Relaxed structures: Cu2Al2SeS3

In Cu2Al2SeS3, a fraction x of the S atoms was replaced by Te. Every composition used one cell of 8 atoms with 3 of these sites, and the atoms and the lattice relaxed.

Cu2Al2SeS3 (C2), relaxed in r2SCAN+D3(BJ)-ATM (our DFT code):
{"group": "C2", "cell": {"a": 11.829, "b": 5.344, "c": 5.348, "beta": 116.56}, "sites": [["Al", "4c", 0.1274, 0.6341, 0.8838], ["Cu", "4c", 0.1321, 0.1135, 0.3675], ["S", "2a", 0, 0.8717, 0], ["S", "4c", 0.2499, 0.8788, 0.7582], ["Se", "2b", 0, 0.3754, 0.5]]}

Cu2Al2SeS3 (C2), relaxed in HISS (our DFT code):
{"group": "C2", "cell": {"a": 11.846, "b": 5.393, "c": 5.408, "beta": 116.77}, "sites": [["Al", "4c", 0.1274, 0.6335, 0.8838], ["Cu", "4c", 0.1313, 0.1145, 0.3684], ["S", "2a", 0, 0.8648, 0], ["S", "4c", 0.2499, 0.8787, 0.7652], ["Se", "2b", 0, 0.3818, 0.5]]}

Cu2Al2TeSeS2 (P1), relaxed in HSE06 (our DFT code):
8
Lattice="-2.8611 -3.6808 4.9863 2.7492 -6.1148 -0.0441 2.8617 6.1652 0.0197" pbc="T T T"
Cu 0.081 0.038 0.211
S 1.439 1.875 0.661
Al 2.927 -2.414 1.132
S 4.128 -0.582 1.815
Al 2.758 1.157 2.38
Te 1.381 -3.035 3.108
Cu -0.238 -1.134 3.754
Se -1.42 -5.529 4.316

Cu2Al2TeSeS2 (P1), relaxed in PBEsol (our DFT code):
8
Lattice="-2.7926 -3.6823 4.9418 2.7136 -6.1003 -0.0138 2.7922 6.1361 -0.0044" pbc="T T T"
Cu 0.087 0.039 0.224
S 1.408 1.837 0.599
Al 2.889 -2.42 1.122
S 4.116 -0.597 1.807
Al 2.705 1.128 2.343
Te 1.366 -3.02 3.126
Cu -0.243 -1.141 3.715
Se 1.356 0.615 4.289

Cu2Al2TeSeS2 (P1), relaxed in SOGGA (VASP):
8
Lattice="-2.7849 -3.6737 4.9289 2.7025 -6.0813 -0.0124 2.7844 6.1186 -0.0068" pbc="T T T"
Cu 0.091 0.038 0.229
S 1.406 1.83 0.593
Al 2.879 -2.413 1.117
S 4.104 -0.596 1.798
Al 2.696 1.122 2.334
Te 1.361 -3.009 3.123
Cu -0.247 -1.133 3.704
Se 1.345 0.612 4.275

Cu2Al2TeSeS2 (P1), relaxed in r2SCAN+D3(BJ)-ATM (our DFT code):
8
Lattice="-2.8107 -3.6766 4.9479 2.7223 -6.0972 -0.0236 2.8109 6.1373 0.0039" pbc="T T T"
Cu 0.083 0.039 0.22
S 1.416 1.851 0.625
Al 2.898 -2.415 1.124
S 4.106 -0.592 1.807
Al 2.718 1.136 2.351
Te 1.369 -3.025 3.109
Cu -0.239 -1.137 3.721
Se 1.393 0.621 4.298

Cu2Al2TeSeS2 (P1), relaxed in HISS (our DFT code):
8
Lattice="-2.8553 -3.6673 4.9716 2.7431 -6.0951 -0.0464 2.8559 6.1457 0.0219" pbc="T T T"
Cu 0.077 0.037 0.206
S 1.435 1.873 0.668
Al 2.921 -2.404 1.129
S 4.109 -0.58 1.811
Al 2.751 1.154 2.373
Te 1.377 -3.028 3.09
Cu -0.232 -1.13 3.746
Se -1.407 -5.509 4.302

Cu2Al2TeSeS2 (P1), relaxed in LDA (CP2K):
8
Lattice="-2.7699 -3.6559 4.9065 2.6963 -6.06 -0.0136 2.7693 6.0932 -0.0036" pbc="T T T"
Cu 0.091 0.033 0.229
S 1.396 1.824 0.595
Al 2.869 -2.407 1.114
S 4.084 -0.595 1.795
Al 2.685 1.119 2.325
Te 1.357 -3.003 3.098
Cu -0.242 -1.122 3.692
Se 1.349 0.611 4.259

Cu2Al2Te2SeS (P1), relaxed in PBEsol (our DFT code):
8
Lattice="-2.8082 -3.7776 5.0434 2.8885 -6.3801 -0.0136 2.8073 6.3433 0.0308" pbc="T T T"
Te 1.409 1.887 0.608
Al 2.689 -2.557 1.334
Te 1.541 -6.984 1.9
Al 0.073 -4.967 2.681
S 1.441 -3.176 3.166
Cu 0.251 -1.35 3.764
Se 1.383 0.655 4.468
Cu 2.802 -3.844 4.836

Cu2Al2Te2SeS (P1), relaxed in r2SCAN (our DFT code):
8
Lattice="-2.8266 -3.7862 5.0707 2.9116 -6.4149 -0.0264 2.827 6.3767 0.0458" pbc="T T T"
Te 1.419 1.908 0.64
Al 2.712 -2.571 1.336
Te 1.53 -7.02 1.901
Al 0.078 -4.99 2.686
S 1.452 -3.2 3.154
Cu 0.247 -1.348 3.79
Se -1.399 -5.706 4.457
Cu 2.824 -3.849 4.873

Cu2Al2Te2SeS (P1), relaxed in r2SCAN+D3(BJ)-ATM (our DFT code):
8
Lattice="-2.8149 -3.7733 5.0505 2.8982 -6.389 -0.0241 2.8148 6.3513 0.0427" pbc="T T T"
Te 1.413 1.9 0.634
Al 2.699 -2.561 1.331
Te 1.524 -6.992 1.895
Al 0.076 -4.971 2.678
S 1.445 -3.187 3.144
Cu 0.247 -1.344 3.773
Se -1.398 -5.685 4.441
Cu 2.813 -3.836 4.852

Cu2Al2Te2SeS (P1), relaxed in HISS (our DFT code):
8
Lattice="-2.827 -3.7548 5.063 2.9302 -6.4102 -0.0525 2.8278 6.3643 0.0763" pbc="T T T"
Te 1.418 1.923 0.683
Al 2.73 -2.567 1.325
Te 1.512 -7.003 1.878
Al 0.09 -4.974 2.663
S 1.461 -3.2 3.115
Cu 0.242 -1.322 3.792
Se -1.359 -5.676 4.443
Cu 2.855 -3.83 4.877

Cu2Al2Te2SeS (P1), relaxed in LDA (CP2K):
8
Lattice="-2.7939 -3.7544 5.0147 2.8685 -6.3381 -0.0143 2.793 6.3038 0.0303" pbc="T T T"
Te 1.4 1.879 0.611
Al 2.67 -2.538 1.327
Te 1.521 -6.938 1.89
Al 0.068 -4.935 2.666
S 1.43 -3.157 3.144
Cu 0.257 -1.341 3.743
Se 1.379 0.652 4.442
Cu 2.783 -3.823 4.8

Cu2Al2Te3Se (C2), relaxed in HSE06 (our DFT code):
{"group": "C2", "cell": {"a": 13.127, "b": 5.97, "c": 5.961, "beta": 116.38}, "sites": [["Al", "4c", 0.1205, 0.3873, 0.3824], ["Cu", "4c", 0.1197, 0.8624, 0.8573], ["Se", "2b", 0, 0.6205, 0.5], ["Te", "2a", 0, 0.126, 0], ["Te", "4c", 0.2498, 0.127, 0.7546]]}

Cu2Al2Te3Se (C2), relaxed in SOGGA (VASP):
{"group": "C2", "cell": {"a": 13.023, "b": 5.862, "c": 5.875, "beta": 116.32}, "sites": [["Al", "4c", 0.1204, 0.6386, 0.8826], ["Cu", "4c", 0.1191, 0.1113, 0.3563], ["Se", "2a", 0, 0.8815, 0], ["Te", "2b", 0, 0.3659, 0.5], ["Te", "4c", 0.2496, 0.3764, 0.2636]]}

Cu2Al2Te3Se (C2), relaxed in r2SCAN+D3(BJ)-ATM (our DFT code):
{"group": "C2", "cell": {"a": 13.074, "b": 5.902, "c": 5.908, "beta": 116.38}, "sites": [["Al", "4c", 0.1204, 0.6381, 0.8827], ["Cu", "4c", 0.1195, 0.1123, 0.3572], ["Se", "2a", 0, 0.8759, 0], ["Te", "2b", 0, 0.3707, 0.5], ["Te", "4c", 0.2497, 0.3763, 0.2589]]}

Cu2Al2Te3Se (C2), relaxed in HISS (our DFT code):
{"group": "C2", "cell": {"a": 13.083, "b": 5.954, "c": 5.943, "beta": 116.4}, "sites": [["Al", "4c", 0.1204, 0.3874, 0.3825], ["Cu", "4c", 0.1198, 0.8624, 0.8576], ["Se", "2b", 0, 0.619, 0.5], ["Te", "2a", 0, 0.1274, 0], ["Te", "4c", 0.2498, 0.127, 0.7532]]}

Cu2Al2Te3Se (C2), relaxed in LDA (CP2K):
{"group": "C2", "cell": {"a": 12.992, "b": 5.851, "c": 5.863, "beta": 116.37}, "sites": [["Al", "4c", 0.1206, 0.6385, 0.8825], ["Cu", "4c", 0.1187, 0.1109, 0.3551], ["Se", "2a", 0, 0.8794, 0], ["Te", "2b", 0, 0.3685, 0.5], ["Te", "4c", 0.2496, 0.3766, 0.2611]]}
